Computed properties of MoAg (Cmmm)

The starting structure is that of Mo (Im-3m), with half of the Mo replaced by Ag in one ordered arrangement.

Quantum ESPRESSO relaxed the cell in PBEsol, with PseudoDojo 0.4.1 norm-conserving PBEsol pseudopotentials, cutoffs of 80 Ry for the orbitals and 320 Ry for the density, and Gaussian smearing of 0.1 eV. A copy was also relaxed with the machine-learned potential PET-OMAD-S.

Computing times, on virtual CPUs of a shared server
Method | k-points | One run
PBEsol (Quantum ESPRESSO) | 13×13×8 | 2 min on 2 CPUs
revTPSS (VASP) | 13×13×8 | not given
PET-OMAD-S | n/a | under 1 s on 1 CPU
One run is the wall time to compute the 2-atom cell from scratch, at fixed geometry with those k-points, plus any analysis of its bands, orbitals and charges, which differs between methods.

A machine-learned potential finds that this structure, once disturbed, distorts and gains at least 17 meV per atom. The density of states is a broadened average over interpolated bands, and can be 20% or more from the value at the Fermi level itself. The Fermi velocity is from interpolated bands, which at times puts it 10 to 20% too low.

data_MoAg
_symmetry_space_group_name_H-M 'Cmmm'
_symmetry_Int_Tables_number 65
_cell_length_a 3.35
_cell_length_b 4.063
_cell_length_c 4.635
_cell_angle_alpha 90
_cell_angle_beta 90
_cell_angle_gamma 90
loop_
_atom_site_label
_atom_site_fract_x
_atom_site_fract_y
_atom_site_fract_z
Mo1 0 0.5 0.5
Ag1 0 0 0

Property | PBEsol | PET-OMAD-S
Formation energy (eV/atom) | 0.477 | 0.473
Volume per atom (Å³) | 15.77 | 15.73
Bulk modulus (GPa) | n/a | 194
Density of states at E_F (states/eV per atom) | 0.67 | n/a
Mean Fermi velocity (10⁵ m/s) | 5.6 | n/a

It has no band gap in PBEsol, and the states at the Fermi level are mainly Mo d. The force field EAM has no result, as it relaxes the parent to another structure.

At 0 K, PET-OMAD-S finds it unstable, with imaginary vibration in a supercell of 64 atoms (down to 34i cm⁻¹). In PBEsol it is unstable against its elements.